Relaxed structures: Cd3ZnSe4

In Cd3ZnSe4, every Se atom was replaced by S or Te. Each began in the structure of Cd3ZnSe4, and the atoms and the lattice relaxed within its symmetry.

Cd3ZnS4 (P3m1), relaxed in PBE (VASP):
{"group": "P3m1", "cell": {"a": 4.104, "c": 13.495}, "sites": [["Cd", "1a", 0, 0, 0.2488], ["Cd", "1c", "2/3", "1/3", 0.5073], ["Cd", "1c", "2/3", "1/3", 0.9901], ["S", "1a", 0, 0, 0.0592], ["S", "1a", 0, 0, 0.5754], ["S", "1c", "2/3", "1/3", 0.3176], ["S", "1c", "2/3", "1/3", 0.7998], ["Zn", "1a", 0, 0, 0.75]]}

Cd3ZnS4 (P3m1), held on the lattice of Cd3ZnSe4, relaxed in PBE (VASP):
{"group": "P3m1", "cell": {"a": 4.297, "c": 14.139}, "sites": [["Cd", "1a", 0, 0, 0.2499], ["Cd", "1c", "2/3", "1/3", 0.5079], ["Cd", "1c", "2/3", "1/3", 0.9919], ["S", "1a", 0, 0, 0.0593], ["S", "1a", 0, 0, 0.574], ["S", "1c", "2/3", "1/3", 0.3172], ["S", "1c", "2/3", "1/3", 0.8008], ["Zn", "1a", 0, 0, 0.7473]]}
